Relaxed structures: CoAg

The amount of Fe in CoAg was varied, by putting it in place of one Co atom (3-fold site) in cells of 32 and 8 atoms. In each cell the atoms and the lattice relaxed.

CoAg (P-3m1), spin-polarized, relaxed in r2SCAN:
{"group": "P-3m1", "cell": {"a": 2.701, "c": 18.096}, "sites": [["Ag", "2d", "1/3", "2/3", 0.0704], ["Ag", "2d", "1/3", "2/3", 0.3229], ["Co", "2d", "1/3", "2/3", 0.5499], ["Co", "2d", "1/3", "2/3", 0.8036]]}

CoAg (P-3m1), spin-polarized, relaxed in r2SCAN+rVV10:
{"group": "P-3m1", "cell": {"a": 2.689, "c": 17.978}, "sites": [["Ag", "2d", "1/3", "2/3", 0.07], ["Ag", "2d", "1/3", "2/3", 0.3227], ["Co", "2d", "1/3", "2/3", 0.5502], ["Co", "2d", "1/3", "2/3", 0.8038]]}

CoAg (P-3m1), spin-polarized, relaxed in HSEsol:
{"group": "P-3m1", "cell": {"a": 2.741, "c": 17.911}, "sites": [["Ag", "2d", "1/3", "2/3", 0.0692], ["Ag", "2d", "1/3", "2/3", 0.3218], ["Co", "2d", "1/3", "2/3", 0.5505], ["Co", "2d", "1/3", "2/3", 0.8049]]}

CoAg (P-3m1), spin-polarized, relaxed in HSE06:
{"group": "P-3m1", "cell": {"a": 2.812, "c": 18.102}, "sites": [["Ag", "2d", "1/3", "2/3", 0.0686], ["Ag", "2d", "1/3", "2/3", 0.3211], ["Co", "2d", "1/3", "2/3", 0.5504], ["Co", "2d", "1/3", "2/3", 0.8068]]}

Fe substituting for Co (3-fold site) in CoAg (P-3m1), 6.25% Fe, spin-polarized, relaxed in r2SCAN (doubtful: differences from other cells or methods may come from unequal k-meshes, smearings or other settings):
{"group": "P3m1", "cell": {"a": 5.429, "c": 18.037}, "sites": [["Ag", "1a", 0, 0, 0.6753], ["Ag", "1a", 0, 0, 0.9304], ["Ag", "1b", "1/3", "2/3", 0.0701], ["Ag", "1b", "1/3", "2/3", 0.3234], ["Ag", "3d", 0.0002, 0.5001, 0.677], ["Ag", "3d", 0.3334, 0.1667, 0.0704], ["Ag", "3d", 0.334, 0.167, 0.3233], ["Ag", "3d", 0.5001, 0.0001, 0.9291], ["Co", "1a", 0, 0, 0.1972], ["Co", "1b", "1/3", "2/3", 0.5492], ["Co", "1b", "1/3", "2/3", 0.8036], ["Co", "3d", 0.3265, 0.1632, 0.8029], ["Co", "3d", 0.3356, 0.1678, 0.5496], ["Co", "3d", 0.5003, 0.0006, 0.1964], ["Co", "3d", 0.5006, 0.0011, 0.4508], ["Fe", "1a", 0, 0, 0.4517]]}

Fe substituting for Co (3-fold site) in CoAg (P-3m1), 6.25% Fe, spin-polarized, relaxed in PBEsol (doubtful: differences from other cells or methods may come from unequal k-meshes, smearings or other settings):
{"group": "P3m1", "cell": {"a": 5.349, "c": 17.738}, "sites": [["Ag", "1a", 0, 0, 0.6763], ["Ag", "1a", 0, 0, 0.9304], ["Ag", "1b", "1/3", "2/3", 0.0698], ["Ag", "1b", "1/3", "2/3", 0.3217], ["Ag", "3d", 0.0002, 0.5001, 0.6787], ["Ag", "3d", 0.3334, 0.1667, 0.0704], ["Ag", "3d", 0.3336, 0.1668, 0.3219], ["Ag", "3d", 0.5001, 0.0002, 0.9293], ["Co", "1a", 0, 0, 0.196], ["Co", "1b", "1/3", "2/3", 0.5504], ["Co", "1b", "1/3", "2/3", 0.8042], ["Co", "3d", 0.0013, 0.5006, 0.1958], ["Co", "3d", 0.0013, 0.5007, 0.4489], ["Co", "3d", 0.329, 0.1645, 0.804], ["Co", "3d", 0.3414, 0.1707, 0.5511], ["Fe", "1a", 0, 0, 0.4513]]}

Fe substituting for Co (3-fold site) in CoAg (P-3m1), 6.25% Fe, spin-polarized, relaxed in r2SCAN+rVV10 (doubtful: differences from other cells or methods may come from unequal k-meshes, smearings or other settings):
{"group": "P3m1", "cell": {"a": 5.399, "c": 17.94}, "sites": [["Ag", "1a", 0, 0, 0.676], ["Ag", "1a", 0, 0, 0.9302], ["Ag", "1b", "1/3", "2/3", 0.0699], ["Ag", "1b", "1/3", "2/3", 0.3233], ["Ag", "3d", 0.0003, 0.5001, 0.6771], ["Ag", "3d", 0.3334, 0.1667, 0.0701], ["Ag", "3d", 0.3339, 0.167, 0.323], ["Ag", "3d", 0.5, 0.0001, 0.9296], ["Co", "1a", 0, 0, 0.1968], ["Co", "1b", "1/3", "2/3", 0.5496], ["Co", "1b", "1/3", "2/3", 0.8038], ["Co", "3d", 0.3295, 0.1648, 0.8032], ["Co", "3d", 0.3355, 0.1678, 0.5501], ["Co", "3d", 0.5001, 0.0002, 0.1963], ["Co", "3d", 0.5004, 0.0008, 0.4503], ["Fe", "1a", 0, 0, 0.4513]]}

Fe substituting for Co (3-fold site) in CoAg (P-3m1), 25% Fe, spin-polarized, relaxed in r2SCAN:
8
Lattice="2.734 0 0 -1.367 2.3677 0 0 0 17.995" pbc="T T T"
Ag 0 1.578 1.257
Co 1.367 0.789 3.516
Ag 0 1.578 5.789
Fe 1.367 0.789 8.14
Co 0 1.578 9.89
Ag 1.367 0.789 12.197
Co 0 1.578 14.465
Ag 1.367 0.789 16.727

Fe substituting for Co (3-fold site) in CoAg (P-3m1), 25% Fe, spin-polarized, relaxed in PBEsol:
8
Lattice="2.7009 0 0 -1.3504 2.339 0 0 0 17.6167" pbc="T T T"
Ag 0 1.559 1.232
Co 1.35 0.78 3.443
Ag 0 1.559 5.666
Fe 1.35 0.78 7.949
Co 0 1.559 9.692
Ag 1.35 0.78 11.945
Co 0 1.559 14.165
Ag 1.35 0.78 16.375

Fe substituting for Co (3-fold site) in CoAg (P-3m1), 25% Fe, spin-polarized, relaxed in r2SCAN+rVV10:
8
Lattice="2.7213 0 0 -1.3607 2.3567 0 0 0 17.8792" pbc="T T T"
Ag 0 1.571 1.243
Co 1.361 0.786 3.49
Ag 0 1.571 5.749
Fe 1.361 0.786 8.081
Co 0 1.571 9.833
Ag 1.361 0.786 12.121
Co 0 1.571 14.376
Ag 1.361 0.786 16.624

Fe substituting for Co (3-fold site) in CoAg (P-3m1), 25% Fe, spin-polarized, relaxed in HSEsol:
8
Lattice="2.7405 0 0 -1.3703 2.3734 0 0 0 17.945" pbc="T T T"
Ag 0 1.582 1.234
Co 1.37 0.791 3.485
Ag 0 1.582 5.757
Fe 1.37 0.791 8.093
Co 0 1.582 9.884
Ag 1.37 0.791 12.179
Co 0 1.582 14.446
Ag 1.37 0.791 16.702

Fe substituting for Co (3-fold site) in CoAg (P-3m1), 25% Fe, spin-polarized, relaxed in HSE06:
8
Lattice="2.808 0 0 -1.404 2.4318 0 0 0 18.1918" pbc="T T T"
Ag 0 1.621 1.229
Co 1.404 0.811 3.487
Ag 0 1.621 5.825
Fe 1.404 0.811 8.224
Co 0 1.621 10.023
Ag 1.404 0.811 12.362
Co 0 1.621 14.681
Ag 1.404 0.811 16.936
